Relaxed structures: Mn5NiS8

In Mn5NiS8, one Mn atom in 10 (4-fold site) was replaced by Fe, Cu or Zn. All runs used one cell of 28 atoms, in which the atoms and the lattice relaxed.

Mn5NiS8 (I-4m2), spin-polarized, relaxed in r2SCAN (doubtful):
{"group": "I-4m2", "cell": {"a": 7.058, "c": 9.99}, "sites": [["Mn", "2d", 0, 0.5, 0.75], ["Mn", "8i", 0, 0.2505, 0.3747], ["Ni", "2a", 0, 0, 0], ["S", "8i", 0, 0.2319, 0.616], ["S", "8i", 0, 0.2595, 0.1298]]}

Fe substituting for Mn (4-fold site) in Mn5NiS8 (I-4m2), 1 in 10, spin-polarized, relaxed in PBEsol:
{"group": "P-4m2", "cell": {"a": 6.681, "c": 9.465}, "sites": [["Fe", "1a", 0, 0, 0], ["Mn", "1c", 0.5, 0.5, 0.5], ["Mn", "4j", 0, 0.2445, 0.6252], ["Mn", "4k", 0.2499, 0.5, 0.8785], ["Ni", "2g", 0, 0.5, 0.2507], ["S", "4j", 0, 0.2382, 0.3814], ["S", "4j", 0, 0.2591, 0.8709], ["S", "4k", 0.2324, 0.5, 0.6355], ["S", "4k", 0.2618, 0.5, 0.1194]]}

Fe substituting for Mn (4-fold site) in Mn5NiS8 (I-4m2), 1 in 10, spin-polarized, relaxed in r2SCAN (doubtful):
{"group": "P-4m2", "cell": {"a": 7.027, "c": 9.997}, "sites": [["Fe", "1a", 0, 0, 0], ["Mn", "1c", 0.5, 0.5, 0.5], ["Mn", "4j", 0, 0.2479, 0.6268], ["Mn", "4k", 0.2496, 0.5, 0.8783], ["Ni", "2g", 0, 0.5, 0.2504], ["S", "4j", 0, 0.2405, 0.3787], ["S", "4j", 0, 0.2603, 0.8733], ["S", "4k", 0.2319, 0.5, 0.6382], ["S", "4k", 0.2584, 0.5, 0.1198]]}

Cu substituting for Mn (4-fold site) in Mn5NiS8 (I-4m2), 1 in 10, spin-polarized, relaxed in PBEsol:
{"group": "P-4m2", "cell": {"a": 6.709, "c": 9.474}, "sites": [["Cu", "1a", 0, 0, 0], ["Mn", "1c", 0.5, 0.5, 0.5], ["Mn", "4j", 0, 0.244, 0.6242], ["Mn", "4k", 0.2516, 0.5, 0.8777], ["Ni", "2g", 0, 0.5, 0.2504], ["S", "4j", 0, 0.2382, 0.3808], ["S", "4j", 0, 0.2671, 0.8667], ["S", "4k", 0.2319, 0.5, 0.6333], ["S", "4k", 0.262, 0.5, 0.1193]]}

Cu substituting for Mn (4-fold site) in Mn5NiS8 (I-4m2), 1 in 10, spin-polarized, relaxed in r2SCAN (doubtful):
{"group": "P-4m2", "cell": {"a": 7.016, "c": 9.908}, "sites": [["Cu", "1a", 0, 0, 0], ["Mn", "1c", 0.5, 0.5, 0.5], ["Mn", "4j", 0, 0.2471, 0.6269], ["Mn", "4k", 0.2482, 0.5, 0.8773], ["Ni", "2g", 0, 0.5, 0.2511], ["S", "4j", 0, 0.2418, 0.3804], ["S", "4j", 0, 0.2623, 0.8708], ["S", "4k", 0.2316, 0.5, 0.6365], ["S", "4k", 0.2603, 0.5, 0.1205]]}

Zn substituting for Mn (4-fold site) in Mn5NiS8 (I-4m2), 1 in 10, spin-polarized, relaxed in PBEsol:
{"group": "P-4m2", "cell": {"a": 6.727, "c": 9.505}, "sites": [["Mn", "1c", 0.5, 0.5, 0.5], ["Mn", "4j", 0, 0.2434, 0.6213], ["Mn", "4k", 0.2573, 0.5, 0.878], ["Ni", "2g", 0, 0.5, 0.2501], ["S", "4j", 0, 0.2379, 0.3805], ["S", "4j", 0, 0.273, 0.8631], ["S", "4k", 0.2315, 0.5, 0.6332], ["S", "4k", 0.2616, 0.5, 0.1187], ["Zn", "1a", 0, 0, 0]]}

Zn substituting for Mn (4-fold site) in Mn5NiS8 (I-4m2), 1 in 10, spin-polarized, relaxed in r2SCAN (doubtful):
{"group": "P-4m2", "cell": {"a": 7.054, "c": 9.979}, "sites": [["Mn", "1c", 0.5, 0.5, 0.5], ["Mn", "4j", 0, 0.2482, 0.6249], ["Mn", "4k", 0.252, 0.5, 0.8766], ["Ni", "2g", 0, 0.5, 0.251], ["S", "4j", 0, 0.2413, 0.3805], ["S", "4j", 0, 0.2655, 0.8677], ["S", "4k", 0.2314, 0.5, 0.6352], ["S", "4k", 0.2591, 0.5, 0.1209], ["Zn", "1a", 0, 0, 0]]}
